Relaxed structures: Pb4GeSn3

A uniaxial stress strained Pb4GeSn3 along [001]. Positive strain is tensile. The atoms and the rest of the lattice relaxed, so that the only stress is the imposed one.

Pb4GeSn3 (P2), -2% uniaxial strain along [001], relaxed in r2SCAN (VASP):
{"group": "P2", "cell": {"a": 6.55, "b": 6.704, "c": 6.675, "beta": 90.2}, "sites": [["Ge", "1a", 0, 0.0061, 0], ["Pb", "1c", 0.5, 0.4931, 0], ["Pb", "1d", 0.5, 0.0076, 0.5], ["Pb", "2e", 0.2358, 0.7591, 0.7577], ["Sn", "1b", 0, 0.4919, 0.5], ["Sn", "2e", 0.2342, 0.2415, 0.2401]]}

Pb4GeSn3 (P2), -2% uniaxial strain along [001], relaxed in PBEsol (GPAW):
{"group": "P2", "cell": {"a": 6.495, "b": 6.655, "c": 6.63, "beta": 90.18}, "sites": [["Ge", "1a", 0, 0.006, 0], ["Pb", "1c", 0.5, 0.4935, 0], ["Pb", "1d", 0.5, 0.007, 0.5], ["Pb", "2e", 0.2356, 0.759, 0.7578], ["Sn", "1b", 0, 0.4923, 0.5], ["Sn", "2e", 0.2347, 0.2416, 0.2404]]}

Pb4GeSn3 (P2), -2% uniaxial strain along [001], relaxed in LDA (CP2K):
{"group": "P2", "cell": {"a": 6.336, "b": 6.495, "c": 6.482, "beta": 90.13}, "sites": [["Ge", "1a", 0, 0.0049, 0], ["Pb", "1c", 0.5, 0.4954, 0], ["Pb", "1d", 0.5, 0.0042, 0.5], ["Pb", "2e", 0.2381, 0.7581, 0.7575], ["Sn", "1b", 0, 0.4945, 0.5], ["Sn", "2e", 0.2377, 0.2424, 0.2419]]}

Pb4GeSn3 (P2), -1% uniaxial strain along [001], relaxed in r2SCAN (VASP):
{"group": "P2", "cell": {"a": 6.617, "b": 6.68, "c": 6.65, "beta": 90.21}, "sites": [["Ge", "1a", 0, 0.006, 0], ["Pb", "1c", 0.5, 0.4929, 0], ["Pb", "1d", 0.5, 0.0077, 0.5], ["Pb", "2e", 0.236, 0.7592, 0.7578], ["Sn", "1b", 0, 0.4921, 0.5], ["Sn", "2e", 0.234, 0.2415, 0.2401]]}

Pb4GeSn3 (P2), -1% uniaxial strain along [001], relaxed in PBEsol (GPAW):
{"group": "P2", "cell": {"a": 6.561, "b": 6.63, "c": 6.605, "beta": 90.18}, "sites": [["Ge", "1a", 0, 0.0059, 0], ["Pb", "1c", 0.5, 0.4932, 0], ["Pb", "1d", 0.5, 0.0071, 0.5], ["Pb", "2e", 0.2358, 0.759, 0.7579], ["Sn", "1b", 0, 0.4926, 0.5], ["Sn", "2e", 0.2346, 0.2416, 0.2405]]}

Pb4GeSn3 (P2), -1% uniaxial strain along [001], relaxed in LDA (CP2K):
{"group": "P2", "cell": {"a": 6.4, "b": 6.474, "c": 6.457, "beta": 90.13}, "sites": [["Ge", "1a", 0, 0.0048, 0], ["Pb", "1c", 0.5, 0.4953, 0], ["Pb", "1d", 0.5, 0.0042, 0.5], ["Pb", "2e", 0.2381, 0.7581, 0.7576], ["Sn", "1b", 0, 0.4946, 0.5], ["Sn", "2e", 0.2377, 0.2424, 0.2419]]}

Pb4GeSn3 (P2), +1% uniaxial strain along [001], relaxed in r2SCAN (VASP):
{"group": "P2", "cell": {"a": 6.6, "b": 6.635, "c": 6.75, "beta": 90.23}, "sites": [["Ge", "1a", 0, 0.9944, 0], ["Pb", "1b", 0, 0.5078, 0.5], ["Pb", "1d", 0.5, 0.9922, 0.5], ["Pb", "2e", 0.242, 0.2407, 0.7637], ["Sn", "1c", 0.5, 0.5073, 0], ["Sn", "2e", 0.2402, 0.7585, 0.2336]]}

Pb4GeSn3 (P2), +1% uniaxial strain along [001], relaxed in PBEsol (GPAW):
{"group": "P2", "cell": {"a": 6.555, "b": 6.585, "c": 6.694, "beta": 90.19}, "sites": [["Ge", "1a", 0, 0.9945, 0], ["Pb", "1b", 0, 0.5074, 0.5], ["Pb", "1d", 0.5, 0.9926, 0.5], ["Pb", "2e", 0.2419, 0.2409, 0.7637], ["Sn", "1c", 0.5, 0.507, 0], ["Sn", "2e", 0.2405, 0.7584, 0.2342]]}

Pb4GeSn3 (P2), +1% uniaxial strain along [001], relaxed in LDA (CP2K):
{"group": "P2", "cell": {"a": 6.412, "b": 6.429, "c": 6.53, "beta": 90.13}, "sites": [["Ge", "1a", 0, 0.9951, 0], ["Pb", "1b", 0, 0.5048, 0.5], ["Pb", "1d", 0.5, 0.996, 0.5], ["Pb", "2e", 0.2423, 0.2418, 0.7618], ["Sn", "1c", 0.5, 0.5053, 0], ["Sn", "2e", 0.242, 0.7576, 0.2377]]}

Pb4GeSn3 (P2), +2% uniaxial strain along [001], relaxed in r2SCAN (VASP):
{"group": "P2", "cell": {"a": 6.575, "b": 6.615, "c": 6.817, "beta": 90.23}, "sites": [["Ge", "1a", 0, 0.9944, 0], ["Pb", "1b", 0, 0.5081, 0.5], ["Pb", "1d", 0.5, 0.9922, 0.5], ["Pb", "2e", 0.2419, 0.2406, 0.7637], ["Sn", "1c", 0.5, 0.5071, 0], ["Sn", "2e", 0.2403, 0.7585, 0.2335]]}

Pb4GeSn3 (P2), +2% uniaxial strain along [001], relaxed in PBEsol (GPAW):
{"group": "P2", "cell": {"a": 6.529, "b": 6.564, "c": 6.76, "beta": 90.21}, "sites": [["Ge", "1a", 0, 0.9946, 0], ["Pb", "1b", 0, 0.5076, 0.5], ["Pb", "1d", 0.5, 0.9925, 0.5], ["Pb", "2e", 0.2419, 0.2408, 0.7637], ["Sn", "1c", 0.5, 0.5069, 0], ["Sn", "2e", 0.2405, 0.7584, 0.2341]]}

Pb4GeSn3 (P2), +2% uniaxial strain along [001], relaxed in LDA (CP2K):
{"group": "P2", "cell": {"a": 6.389, "b": 6.41, "c": 6.594, "beta": 90.13}, "sites": [["Ge", "1a", 0, 0.9951, 0], ["Pb", "1b", 0, 0.5048, 0.5], ["Pb", "1d", 0.5, 0.996, 0.5], ["Pb", "2e", 0.2423, 0.2418, 0.7618], ["Sn", "1c", 0.5, 0.5052, 0], ["Sn", "2e", 0.242, 0.7576, 0.2377]]}

Pb4GeSn3 (P2), +2% uniaxial strain along [001], other dimensions held, relaxed in r2SCAN (VASP):
{"group": "P2", "cell": {"a": 6.624, "b": 6.656, "c": 6.817, "beta": 90.22}, "sites": [["Ge", "1a", 0, 0.9938, 0], ["Pb", "1b", 0, 0.5076, 0.5], ["Pb", "1d", 0.5, 0.9928, 0.5], ["Pb", "2e", 0.2418, 0.2407, 0.7641], ["Sn", "1c", 0.5, 0.5075, 0], ["Sn", "2e", 0.2404, 0.7584, 0.2339]]}

Pb4GeSn3 (P2), +2% uniaxial strain along [001], other dimensions held, relaxed in PBEsol (GPAW):
{"group": "P2", "cell": {"a": 6.581, "b": 6.606, "c": 6.76, "beta": 90.18}, "sites": [["Ge", "1a", 0, 0.9941, 0], ["Pb", "1b", 0, 0.5073, 0.5], ["Pb", "1d", 0.5, 0.9929, 0.5], ["Pb", "2e", 0.2418, 0.2409, 0.7639], ["Sn", "1c", 0.5, 0.5071, 0], ["Sn", "2e", 0.2406, 0.7584, 0.2344]]}

Pb4GeSn3 (P2), +2% uniaxial strain along [001], other dimensions held, relaxed in LDA (CP2K):
{"group": "P2", "cell": {"a": 6.435, "b": 6.45, "c": 6.594, "beta": 90.12}, "sites": [["Ge", "1a", 0, 0.995, 0], ["Pb", "1b", 0, 0.5048, 0.5], ["Pb", "1d", 0.5, 0.996, 0.5], ["Pb", "2e", 0.2423, 0.2419, 0.7618], ["Sn", "1c", 0.5, 0.5053, 0], ["Sn", "2e", 0.242, 0.7576, 0.2377]]}
